Relaxed structures: CuZnGaSe3

Films of CuZnGaSe3 with (010) faces were cut to different thicknesses. Each has the bulk's composition, and bare surfaces. Indices refer to the conventional cell of the ordered crystal (Cm). The in-plane lattice was held at the bulk's, and all atoms relaxed.

CuZnGaSe3 (Cm), relaxed in HSE06:
{"group": "Cm", "cell": {"a": 13.229, "b": 3.988, "c": 5.673, "beta": 115.38}, "sites": [["Cu", "2a", 0.4992, 0.5, 0.9971], ["Ga", "2a", 0.3359, 0, 0.3549], ["Se", "2a", 0.1661, 0, 0.4152], ["Se", "2a", 0.3349, 0.5, 0.0944], ["Se", "2a", 0.4991, 0, 0.757], ["Zn", "2a", 0.1637, 0.5, 0.6679]]}

The (010) surface of CuZnGaSe3 (Cm), 4.0 Å film, relaxed in HSE06:
12
Lattice="11.9532 0.0067 0 -0.0005 5.6734 0 0 0 14.9779" pbc="T T F"
Se 11.927 4.061 6.165
Se 4.021 4.131 6.434
Se 7.951 4.059 6.353
Ga 9.988 3.124 7.095
Zn 1.94 3.115 7.167
Cu 5.995 3.022 7.28
Cu 0.018 0.182 7.698
Zn 7.917 0.282 7.811
Ga 4.012 0.284 7.883
Se 9.998 1.298 8.544
Se 1.975 1.219 8.625
Se 5.951 1.221 8.813

The (010) surface of CuZnGaSe3 (Cm), 4.0 Å film, relaxed in PBEsol:
12
Lattice="11.8261 0.0006 0 -0.0033 5.5866 0 0 0 14.9779" pbc="T T F"
Se 11.815 4.014 6.102
Se 4.013 4.038 6.443
Se 7.814 3.988 6.387
Ga 9.891 3.092 7.095
Zn 1.913 3.086 7.154
Cu 5.921 2.943 7.321
Cu 0.01 0.15 7.657
Zn 7.827 0.293 7.824
Ga 3.98 0.298 7.883
Se 9.928 1.245 8.535
Se 1.902 1.195 8.591
Se 5.903 1.22 8.876

The (010) surface of CuZnGaSe3 (Cm), 4.0 Å film, relaxed in r2SCAN:
12
Lattice="11.8849 0.0008 0 -0.0033 5.6298 0 0 0 14.9779" pbc="T T F"
Se 11.866 4.034 6.131
Se 7.876 4.021 6.378
Se 4.017 4.083 6.45
Ga 9.936 3.107 7.09
Zn 1.922 3.103 7.16
Cu 5.956 2.977 7.305
Cu 0.015 0.162 7.673
Zn 7.866 0.289 7.818
Ga 3.995 0.292 7.887
Se 9.961 1.268 8.528
Se 1.935 1.206 8.599
Se 5.925 1.219 8.847

The (010) surface of CuZnGaSe3 (Cm), 5.9 Å film, relaxed in HSE06:
18
Lattice="11.9532 0.0067 0 -0.0005 5.6734 0 0 0 16.9557" pbc="T T F"
Se 11.949 4.226 6.261
Se 7.999 4.259 6.32
Se 3.976 4.328 6.394
Zn 2.028 3.063 6.909
Ga 9.972 3.174 6.886
Cu 5.974 3.142 6.99
Se 1.926 1.217 8.478
Se 5.956 1.293 8.478
Se 9.994 1.347 8.478
Cu 11.943 5.31 8.478
Zn 7.831 5.446 8.478
Ga 4.02 5.537 8.478
Zn 2.028 3.063 10.047
Cu 5.974 3.142 9.965
Ga 9.972 3.174 10.07
Se 3.976 4.328 10.562
Se 7.999 4.259 10.636
Se 11.949 4.226 10.695

The (010) surface of CuZnGaSe3 (Cm), 5.9 Å film, relaxed in PBEsol:
18
Lattice="11.8261 0.0006 0 -0.0033 5.5866 0 0 0 16.9557" pbc="T T F"
Se 0.013 4.186 6.276
Se 7.894 4.198 6.32
Se 3.949 4.24 6.394
Ga 9.87 3.114 6.933
Zn 2.002 3.025 6.968
Cu 5.931 3.164 7.076
Se 1.856 1.157 8.478
Se 9.89 1.241 8.478
Se 5.908 1.302 8.478
Cu 11.773 5.16 8.478
Zn 7.727 5.322 8.478
Ga 3.978 5.448 8.478
Cu 5.931 3.164 9.879
Zn 2.002 3.025 9.988
Ga 9.87 3.114 10.023
Se 3.949 4.24 10.561
Se 7.894 4.198 10.635
Se 0.013 4.186 10.679

The (010) surface of CuZnGaSe3 (Cm), 5.9 Å film, relaxed in r2SCAN:
18
Lattice="11.8849 0.0008 0 -0.0033 5.6298 0 0 0 16.9557" pbc="T T F"
Se 0.002 4.201 6.269
Se 7.939 4.221 6.322
Se 3.962 4.279 6.399
Zn 2.012 3.048 6.94
Ga 9.915 3.137 6.903
Cu 5.953 3.163 7.055
Se 1.889 1.192 8.478
Se 5.931 1.297 8.478
Se 9.939 1.295 8.478
Cu 11.855 5.218 8.478
Zn 7.774 5.38 8.478
Ga 3.995 5.497 8.478
Cu 5.953 3.163 9.901
Zn 2.012 3.048 10.016
Ga 9.915 3.137 10.053
Se 7.939 4.221 10.634
Se 3.962 4.279 10.557
Se 0.002 4.201 10.686

The (010) surface of CuZnGaSe3 (Cm), 7.9 Å film, relaxed in HSE06:
24
Lattice="11.9532 0.0067 0 -0.0005 5.6734 0 0 0 18.9336" pbc="T T F"
Se 11.93 4.205 6.179
Se 8.014 4.255 6.3
Se 3.987 4.315 6.36
Zn 1.988 3.154 6.991
Cu 5.999 3.174 6.997
Ga 9.986 3.218 7.008
Cu 11.931 5.464 8.277
Ga 4.024 5.651 8.317
Zn 7.883 5.559 8.353
Se 1.96 1.283 8.508
Se 5.958 1.369 8.54
Se 9.983 1.377 8.541
Se 7.937 4.123 10.426
Se 4.006 4.21 10.393
Se 11.935 4.209 10.394
Zn 1.906 2.719 10.581
Ga 10 2.818 10.617
Cu 5.955 2.624 10.657
Cu 0.022 0.334 11.937
Zn 7.965 0.321 11.942
Ga 4.01 0.378 11.925
Se 2.038 1.415 12.634
Se 9.964 1.481 12.574
Se 5.954 1.365 12.754

The (010) surface of CuZnGaSe3 (Cm), 7.9 Å film, relaxed in PBEsol:
24
Lattice="11.8261 0.0006 0 -0.0033 5.5866 0 0 0 18.9336" pbc="T T F"
Se 0.011 4.165 6.167
Se 7.903 4.212 6.339
Se 3.975 4.213 6.354
Zn 1.973 3.107 7.03
Cu 5.952 3.167 7.074
Ga 9.901 3.221 7.085
Cu 11.757 5.325 8.257
Ga 3.981 5.539 8.324
Zn 7.78 5.461 8.4
Se 1.889 1.225 8.499
Se 9.889 1.308 8.548
Se 5.897 1.381 8.571
Se 7.801 4.018 10.435
Se 3.974 4.101 10.386
Se 11.808 4.175 10.363
Zn 1.869 2.667 10.533
Ga 9.895 2.746 10.61
Cu 5.846 2.531 10.676
Ga 3.99 0.428 11.849
Zn 7.888 0.314 11.904
Cu 0.041 0.374 11.86
Se 1.991 1.419 12.594
Se 9.889 1.42 12.579
Se 5.926 1.372 12.767

The (010) surface of CuZnGaSe3 (Cm), 7.9 Å film, relaxed in r2SCAN:
24
Lattice="11.8849 0.0008 0 -0.0033 5.6298 0 0 0 18.9336" pbc="T T F"
Se 11.878 4.185 6.176
Se 7.95 4.227 6.319
Se 3.981 4.26 6.363
Zn 1.978 3.135 7.01
Cu 5.974 3.174 7.044
Ga 9.937 3.214 7.033
Cu 11.838 5.385 8.274
Ga 3.998 5.594 8.322
Zn 7.828 5.506 8.376
Se 1.925 1.258 8.498
Se 9.932 1.343 8.537
Se 5.927 1.372 8.549
Se 7.866 4.073 10.435
Se 3.988 4.157 10.397
Se 11.868 4.187 10.384
Zn 1.887 2.69 10.558
Ga 9.942 2.78 10.611
Cu 5.897 2.569 10.66
Zn 7.922 0.321 11.923
Cu 0.034 0.358 11.889
Ga 3.996 0.399 11.901
Se 2.009 1.412 12.614
Se 9.925 1.446 12.571
Se 5.937 1.37 12.757
